Relaxed structures: CaHfO2F2

Films of CaHfO2F2 with (11-20) faces were cut to different thicknesses. Each has the bulk's composition, and bare surfaces. The in-plane lattice was held at the bulk's, and all atoms relaxed.

CaHfO2F2 (R3m), relaxed in LDA (Quantum ESPRESSO):
{"group": "R3m", "cell": {"a": 3.657, "c": 18.044}, "sites": [["Ca", "3a", 0, 0, 0.0025], ["F", "3a", 0, 0, 0.1341], ["F", "3a", 0, 0, 0.6172], ["Hf", "3a", 0, 0, 0.4968], ["O", "3a", 0, 0, 0.3888], ["O", "3a", 0, 0, 0.8606]]}

The (11-20) surface of CaHfO2F2 (R3m), 3.7 Å film, relaxed in LDA (Quantum ESPRESSO):
12
Lattice="6.3745 0.0002 0 -2.0986 5.9771 0 0 0 14.8288" pbc="T T F"
F 2.807 1.829 6.091
O 1.245 3.961 6.427
F -0.781 5.451 6.394
Ca -0.894 2.993 6.629
O 5.023 0.767 6.869
Hf 1.191 5.919 7.038
Hf 2.24 2.931 7.79
O 3.974 3.756 7.96
Ca 0.155 0.005 8.199
O 2.294 0.972 8.402
F 0.269 2.463 8.435
F 1.758 4.817 8.737

The (11-20) surface of CaHfO2F2 (R3m), 5.5 Å film, relaxed in LDA (Quantum ESPRESSO):
18
Lattice="6.3745 0.0002 0 -2.0986 5.9771 0 0 0 16.6575" pbc="T T F"
F 2.602 0.879 4.998
O 4.94 1.026 6.523
Hf 3.274 0.09 6.605
Ca -0.883 3.13 6.572
O 1.364 3.992 6.647
F -0.883 5.369 6.65
Ca -0.009 0.163 8.329
O 2.509 1.121 8.329
F 0.215 2.358 8.329
Hf 2.179 3.233 8.329
O 4.095 3.599 8.329
F 2.253 5.382 8.329
O 1.364 3.992 10.011
F -0.883 5.369 10.007
Hf 3.274 0.09 10.052
O 4.94 1.026 10.134
Ca -0.883 3.13 10.086
F 2.602 0.879 11.659

The (11-20) surface of CaHfO2F2 (R3m), 7.3 Å film, relaxed in LDA (Quantum ESPRESSO):
24
Lattice="6.3745 0.0002 0 -2.0986 5.9771 0 0 0 18.4863" pbc="T T F"
F -0.718 5.434 6.109
F 2.338 1.829 6.299
O 4.963 0.791 6.353
Ca -0.812 2.938 6.48
Hf 3.275 0.036 6.853
O 1.155 4.016 6.883
O 3.977 3.638 7.737
Ca -1.961 5.867 7.954
Hf 2.233 2.935 8.159
F 0.093 2.11 8.39
O 2.395 0.79 8.525
F 2.342 5.481 8.534
F 3.392 2.492 9.953
O 1.346 3.778 9.962
F -0.956 5.098 10.097
Hf 1.183 5.923 10.328
Ca -0.911 2.878 10.532
O 5.026 0.649 10.749
O 2.204 1.027 11.604
Hf 2.226 3.024 11.633
Ca -1.862 5.926 12.006
O 3.913 3.779 12.133
F 1.289 4.817 12.188
F 0.332 2.446 12.377
